Relaxed structures: Rb2PdC2

In Rb2PdC2, every Rb atom was replaced by Na, K or Cs. Each began in the structure of Rb2PdC2, and the atoms and the lattice relaxed within its symmetry.

Cs2PdC2 (P-3m1), relaxed in PBE (VASP):
{"group": "P-3m1", "cell": {"a": 5.755, "c": 5.299}, "sites": [["C", "2c", 0, 0, 0.3799], ["Cs", "2d", "1/3", "2/3", 0.2741], ["Pd", "1a", 0, 0, 0]]}

K2PdC2 (P-3m1), held on the lattice of Rb2PdC2, relaxed in r2SCAN (our DFT code):
{"group": "P-3m1", "cell": {"a": 5.386, "c": 5.267}, "sites": [["C", "2c", 0, 0, 0.3798], ["K", "2d", "1/3", "2/3", 0.2794], ["Pd", "1a", 0, 0, 0]]}
